Relaxed structures: Ni4InGa

In Ni4InGa, every Ni atom was replaced by Co, Pd or Pt. Each began in the structure of Ni4InGa, and the atoms and the lattice relaxed within its symmetry.

Pt4InGa (P-6m2), held on the lattice of Ni4InGa, relaxed in LDA (Quantum ESPRESSO):
{"group": "P-6m2", "cell": {"a": 4.077, "c": 5.008}, "sites": [["Ga", "1e", "2/3", "1/3", 0], ["In", "1d", "1/3", "2/3", 0.5], ["Pt", "1c", "1/3", "2/3", 0], ["Pt", "1f", "2/3", "1/3", 0.5], ["Pt", "2g", 0, 0, 0.2469]]}
